Relaxed structures: In2AlN3

In In2AlN3, every Al atom was replaced by Sc or Ga. Each began in the structure of In2AlN3, and the atoms and the lattice relaxed within its symmetry.

In2ScN3 (P-3m1), relaxed in PBE (VASP):
{"group": "P-3m1", "cell": {"a": 3.299, "c": 7.977}, "sites": [["In", "2d", "1/3", "2/3", 0.6717], ["N", "1b", 0, 0, 0.5], ["N", "2d", "1/3", "2/3", 0.1556], ["Sc", "1a", 0, 0, 0]]}

In2GaN3 (P-3m1), held on the lattice of In2AlN3, relaxed in PBEsol (Quantum ESPRESSO):
{"group": "P-3m1", "cell": {"a": 3.143, "c": 7.782}, "sites": [["Ga", "1a", 0, 0, 0], ["In", "2d", "1/3", "2/3", 0.6742], ["N", "1b", 0, 0, 0.5], ["N", "2d", "1/3", "2/3", 0.1481]]}
